Relaxed structures: AgInTe2

In AgInTe2, one Te atom in 16 was replaced by S or Br. All runs used one cell of 32 atoms, in which the atoms and the lattice relaxed.

S substituting for Te in AgInTe2 (I-42d), 1 in 16, relaxed in r2SCAN:
32
Lattice="6.4778 -6.4984 0.0164 -6.4778 -6.4984 -0.0164 -0.0326 -6.4984 -12.7044" pbc="T T T"
In -3.251 -16.194 -12.653
Ag -0.06 -13.006 -12.605
Te -1.709 -11.357 -11.066
Te 1.527 -8.068 -11.083
Te 1.538 -14.677 -11.041
Te 4.888 -11.33 -11.047
In 3.221 -13.004 -9.528
Ag -0.051 -9.742 -9.513
In -3.361 -12.948 -9.435
Ag 0.16 -16.429 -9.323
Te -1.619 -14.633 -7.981
S -4.879 -11.548 -7.953
Te 1.599 -11.344 -7.936
Te -1.661 -8.135 -7.908
Ag -3.44 -9.931 -6.566
In 0.081 -6.449 -6.454
Ag 3.249 -9.742 -6.359
In -0.023 -13.004 -6.344
Te -1.69 -11.33 -4.825
Te -4.817 -8.178 -4.847
Te 1.671 -8.068 -4.789
Te -1.57 -4.858 -4.823
Ag -3.22 -6.507 -3.284
In -0.029 -9.696 -3.235
In 0.024 -3.242 -3.157
Ag 3.232 -6.433 -3.139
Te 1.621 -11.374 -1.678
Te -1.624 -8.06 -1.592
Te 4.854 -8.081 -1.576
Te 1.61 -4.876 -1.49
Ag -0.001 -12.931 -0.028
In 3.206 -9.74 -0.011

S substituting for Te in AgInTe2 (I-42d), 1 in 16, relaxed in PBEsol:
32
Lattice="6.3945 -6.4088 0.0155 -6.3945 -6.4088 -0.0155 -0.0307 -6.4088 -12.6309" pbc="T T T"
In -3.208 -15.971 -12.578
Ag -0.055 -12.833 -12.535
Te 1.483 -14.482 -10.977
Te -1.645 -11.198 -11.007
Te 4.86 -11.176 -10.981
Te 1.477 -7.954 -11.017
In 3.177 -12.828 -9.475
Ag -0.051 -9.601 -9.455
In -3.31 -12.762 -9.38
Ag 0.159 -16.21 -9.273
Te -1.588 -14.469 -7.939
S -4.815 -11.342 -7.906
Te 1.579 -11.153 -7.89
Te -1.647 -8.06 -7.857
Ag -3.395 -9.801 -6.524
In 0.075 -6.353 -6.416
In -0.018 -12.828 -6.306
Ag 3.21 -9.601 -6.326
Te -1.701 -11.176 -4.8
Te -4.719 -8.073 -4.819
Te 1.682 -7.954 -4.763
Te -1.591 -4.789 -4.79
Ag -3.18 -6.424 -3.261
In -0.028 -9.562 -3.218
Ag 3.189 -6.344 -3.125
In 0.023 -3.196 -3.136
Te 1.601 -11.254 -1.67
Te -1.602 -7.917 -1.583
Te 4.792 -7.93 -1.567
Te 1.589 -4.845 -1.48
Ag 0.001 -12.753 -0.025
In 3.167 -9.605 -0.014

Br substituting for Te in AgInTe2 (I-42d), 1 in 16, relaxed in r2SCAN:
32
Lattice="6.5412 -6.5021 -0.0432 -6.5412 -6.5021 0.0432 0.0858 -6.5021 -12.9286" pbc="T T T"
In 3.373 -9.775 -12.945
Ag 0.107 -6.513 -12.895
Te -1.4 -11.312 -11.387
Te 1.725 -14.685 -11.338
Te 5.018 -11.417 -11.314
Te 1.763 -8.114 -11.323
Ag -0.038 -16.118 -9.77
In -3.063 -12.933 -9.756
In 3.319 -13.015 -9.722
Ag 0.15 -9.697 -9.704
Te 1.689 -11.386 -8.091
Te -1.57 -8.166 -8.116
Te -1.594 -14.668 -8.023
Br -4.852 -11.553 -8.048
In 0.059 -13.015 -6.461
Ag 3.228 -9.697 -6.478
Ag -3.126 -9.616 -6.369
In -0.101 -6.431 -6.383
Te -1.64 -11.417 -4.868
Te 1.614 -8.114 -4.86
Te -4.889 -8.183 -4.801
Te -1.764 -4.809 -4.752
Ag 3.271 -6.513 -3.288
In 0.004 -9.775 -3.237
Ag -3.292 -6.547 -3.183
In -0.015 -3.261 -3.183
Te 1.629 -11.427 -1.612
Te -1.625 -8.141 -1.605
Te 4.917 -8.068 -1.648
Te 1.663 -4.925 -1.642
Ag 0.042 -6.547 -0.028
In -3.234 -3.261 -0.027

Br substituting for Te in AgInTe2 (I-42d), 1 in 16, relaxed in PBEsol:
32
Lattice="6.4519 -6.423 -0.0385 -6.4519 -6.423 0.0385 0.076 -6.423 -12.824" pbc="T T T"
In -3.126 -16.073 -12.793
Ag -6.358 -12.852 -12.766
Te -1.368 -11.178 -11.284
Te 1.657 -14.506 -11.24
Te 4.989 -11.272 -11.22
Te 1.689 -8.009 -11.229
Ag -0.01 -15.957 -9.654
In -3.032 -12.788 -9.67
In 3.27 -12.848 -9.647
Ag 0.133 -9.581 -9.624
Te -1.561 -8.1 -8.052
Te -1.57 -14.523 -7.959
Br -4.791 -11.329 -7.986
Te 1.66 -11.206 -8.025
In 0.051 -12.848 -6.402
Ag 3.188 -9.581 -6.425
Ag -3.121 -9.534 -6.357
In -0.099 -6.365 -6.341
Te -1.668 -11.272 -4.829
Te -4.788 -8.083 -4.771
Te 1.632 -8.009 -4.82
Te -1.763 -4.755 -4.727
In -0.005 -9.65 -3.218
Ag -3.243 -6.467 -3.174
Ag 3.227 -6.429 -3.245
In -0.006 -3.226 -3.159
Te 1.606 -11.323 -1.614
Te -1.603 -7.998 -1.593
Te 4.848 -7.946 -1.632
Te 1.639 -4.9 -1.611
Ag 0.036 -6.467 -0.013
In -3.201 -3.226 -0.028
